Relaxed structures: GaBN2

Hydrostatic pressure was applied to GaBN2. The atoms and the lattice relaxed at each pressure.

GaBN2 (P-6m2), unstable to distortion according to a learned potential, relaxed in HSE06+D3 (VASP):
{"group": "P-6m2", "cell": {"a": 2.913, "c": 7.266}, "sites": [["B", "1b", 0, 0, 0.5], ["Ga", "1a", 0, 0, 0], ["N", "1c", "1/3", "2/3", 0], ["N", "1f", "2/3", "1/3", 0.5]]}

GaBN2 (P-6m2), unstable to distortion according to a learned potential, relaxed in r2SCAN+D3(BJ) (VASP):
{"group": "P-6m2", "cell": {"a": 2.924, "c": 6.811}, "sites": [["B", "1b", 0, 0, 0.5], ["Ga", "1a", 0, 0, 0], ["N", "1c", "1/3", "2/3", 0], ["N", "1f", "2/3", "1/3", 0.5]]}

GaBN2 (P-6m2), unstable to distortion according to a learned potential, relaxed in r2SCAN+D4 (VASP):
{"group": "P-6m2", "cell": {"a": 2.925, "c": 6.787}, "sites": [["B", "1b", 0, 0, 0.5], ["Ga", "1a", 0, 0, 0], ["N", "1c", "1/3", "2/3", 0], ["N", "1f", "2/3", "1/3", 0.5]]}

GaBN2 (P-6m2), unstable to distortion according to a learned potential, relaxed in LDA (SIESTA) (doubtful: it relaxed to a cell whose proportions differ from the given one's by over 8%):
{"group": "P-6m2", "cell": {"a": 2.918, "c": 6.553}, "sites": [["B", "1b", 0, 0, 0.5], ["Ga", "1a", 0, 0, 0], ["N", "1c", "1/3", "2/3", 0], ["N", "1f", "2/3", "1/3", 0.5]]}

GaBN2 (P-6m2), at 1 GPa, relaxed in HSE06+D3 (VASP):
{"group": "P-6m2", "cell": {"a": 2.909, "c": 6.937}, "sites": [["B", "1b", 0, 0, 0.5], ["Ga", "1a", 0, 0, 0], ["N", "1c", "1/3", "2/3", 0], ["N", "1f", "2/3", "1/3", 0.5]]}

GaBN2 (P-6m2), at 1 GPa, relaxed in rev-vdW-DF2 (VASP):
{"group": "P-6m2", "cell": {"a": 2.934, "c": 6.597}, "sites": [["B", "1b", 0, 0, 0.5], ["Ga", "1a", 0, 0, 0], ["N", "1c", "1/3", "2/3", 0], ["N", "1f", "2/3", "1/3", 0.5]]}

GaBN2 (P-6m2), at 1 GPa, relaxed in r2SCAN+D3(BJ) (VASP):
{"group": "P-6m2", "cell": {"a": 2.92, "c": 6.619}, "sites": [["B", "1b", 0, 0, 0.5], ["Ga", "1a", 0, 0, 0], ["N", "1c", "1/3", "2/3", 0], ["N", "1f", "2/3", "1/3", 0.5]]}

GaBN2 (P-6m2), at 1 GPa, relaxed in r2SCAN+D4 (VASP):
{"group": "P-6m2", "cell": {"a": 2.921, "c": 6.605}, "sites": [["B", "1b", 0, 0, 0.5], ["Ga", "1a", 0, 0, 0], ["N", "1c", "1/3", "2/3", 0], ["N", "1f", "2/3", "1/3", 0.5]]}

GaBN2 (P-6m2), at 1 GPa, relaxed in LDA (SIESTA) (doubtful: it relaxed to a cell whose proportions differ from the given one's by over 8%):
{"group": "P-6m2", "cell": {"a": 2.915, "c": 6.355}, "sites": [["B", "1b", 0, 0, 0.5], ["Ga", "1a", 0, 0, 0], ["N", "1c", "1/3", "2/3", 0], ["N", "1f", "2/3", "1/3", 0.5]]}

GaBN2 (P-6m2), at 2 GPa, relaxed in HSE06+D3 (VASP):
{"group": "P-6m2", "cell": {"a": 2.906, "c": 6.713}, "sites": [["B", "1b", 0, 0, 0.5], ["Ga", "1a", 0, 0, 0], ["N", "1c", "1/3", "2/3", 0], ["N", "1f", "2/3", "1/3", 0.5]]}

GaBN2 (P-6m2), at 2 GPa, relaxed in rev-vdW-DF2 (VASP):
{"group": "P-6m2", "cell": {"a": 2.93, "c": 6.432}, "sites": [["B", "1b", 0, 0, 0.5], ["Ga", "1a", 0, 0, 0], ["N", "1c", "1/3", "2/3", 0], ["N", "1f", "2/3", "1/3", 0.5]]}

GaBN2 (P-6m2), at 2 GPa, relaxed in r2SCAN+D3(BJ) (VASP):
{"group": "P-6m2", "cell": {"a": 2.917, "c": 6.455}, "sites": [["B", "1b", 0, 0, 0.5], ["Ga", "1a", 0, 0, 0], ["N", "1c", "1/3", "2/3", 0], ["N", "1f", "2/3", "1/3", 0.5]]}

GaBN2 (P-6m2), at 2 GPa, relaxed in r2SCAN+D4 (VASP):
{"group": "P-6m2", "cell": {"a": 2.917, "c": 6.46}, "sites": [["B", "1b", 0, 0, 0.5], ["Ga", "1a", 0, 0, 0], ["N", "1c", "1/3", "2/3", 0], ["N", "1f", "2/3", "1/3", 0.5]]}

GaBN2 (P-6m2), at 2 GPa, relaxed in LDA (SIESTA) (doubtful: it relaxed to a cell whose proportions differ from the given one's by over 8%):
{"group": "P-6m2", "cell": {"a": 2.912, "c": 6.216}, "sites": [["B", "1b", 0, 0, 0.5], ["Ga", "1a", 0, 0, 0], ["N", "1c", "1/3", "2/3", 0], ["N", "1f", "2/3", "1/3", 0.5]]}

GaBN2 (P-6m2), at 3 GPa, relaxed in HSE06+D3 (VASP):
{"group": "P-6m2", "cell": {"a": 2.902, "c": 6.547}, "sites": [["B", "1b", 0, 0, 0.5], ["Ga", "1a", 0, 0, 0], ["N", "1c", "1/3", "2/3", 0], ["N", "1f", "2/3", "1/3", 0.5]]}

GaBN2 (P-6m2), at 3 GPa, relaxed in rev-vdW-DF2 (VASP):
{"group": "P-6m2", "cell": {"a": 2.927, "c": 6.298}, "sites": [["B", "1b", 0, 0, 0.5], ["Ga", "1a", 0, 0, 0], ["N", "1c", "1/3", "2/3", 0], ["N", "1f", "2/3", "1/3", 0.5]]}

GaBN2 (P-6m2), at 3 GPa, relaxed in r2SCAN+D3(BJ) (VASP):
{"group": "P-6m2", "cell": {"a": 2.914, "c": 6.333}, "sites": [["B", "1b", 0, 0, 0.5], ["Ga", "1a", 0, 0, 0], ["N", "1c", "1/3", "2/3", 0], ["N", "1f", "2/3", "1/3", 0.5]]}

GaBN2 (P-6m2), at 3 GPa, relaxed in r2SCAN+D4 (VASP):
{"group": "P-6m2", "cell": {"a": 2.914, "c": 6.315}, "sites": [["B", "1b", 0, 0, 0.5], ["Ga", "1a", 0, 0, 0], ["N", "1c", "1/3", "2/3", 0], ["N", "1f", "2/3", "1/3", 0.5]]}

GaBN2 (P-6m2), at 3 GPa, relaxed in LDA (SIESTA):
{"group": "P-6m2", "cell": {"a": 2.909, "c": 6.106}, "sites": [["B", "1b", 0, 0, 0.5], ["Ga", "1a", 0, 0, 0], ["N", "1c", "1/3", "2/3", 0], ["N", "1f", "2/3", "1/3", 0.5]]}

GaBN2 (P-6m2), at 4 GPa, relaxed in HSE06+D3 (VASP):
{"group": "P-6m2", "cell": {"a": 2.899, "c": 6.414}, "sites": [["B", "1b", 0, 0, 0.5], ["Ga", "1a", 0, 0, 0], ["N", "1c", "1/3", "2/3", 0], ["N", "1f", "2/3", "1/3", 0.5]]}

GaBN2 (P-6m2), at 4 GPa, relaxed in rev-vdW-DF2 (VASP):
{"group": "P-6m2", "cell": {"a": 2.924, "c": 6.187}, "sites": [["B", "1b", 0, 0, 0.5], ["Ga", "1a", 0, 0, 0], ["N", "1c", "1/3", "2/3", 0], ["N", "1f", "2/3", "1/3", 0.5]]}

GaBN2 (P-6m2), at 4 GPa, relaxed in r2SCAN+D3(BJ) (VASP):
{"group": "P-6m2", "cell": {"a": 2.91, "c": 6.229}, "sites": [["B", "1b", 0, 0, 0.5], ["Ga", "1a", 0, 0, 0], ["N", "1c", "1/3", "2/3", 0], ["N", "1f", "2/3", "1/3", 0.5]]}

GaBN2 (P-6m2), at 4 GPa, relaxed in r2SCAN+D4 (VASP):
{"group": "P-6m2", "cell": {"a": 2.911, "c": 6.21}, "sites": [["B", "1b", 0, 0, 0.5], ["Ga", "1a", 0, 0, 0], ["N", "1c", "1/3", "2/3", 0], ["N", "1f", "2/3", "1/3", 0.5]]}

GaBN2 (P-6m2), at 4 GPa, relaxed in LDA (SIESTA):
{"group": "P-6m2", "cell": {"a": 2.906, "c": 6.014}, "sites": [["B", "1b", 0, 0, 0.5], ["Ga", "1a", 0, 0, 0], ["N", "1c", "1/3", "2/3", 0], ["N", "1f", "2/3", "1/3", 0.5]]}
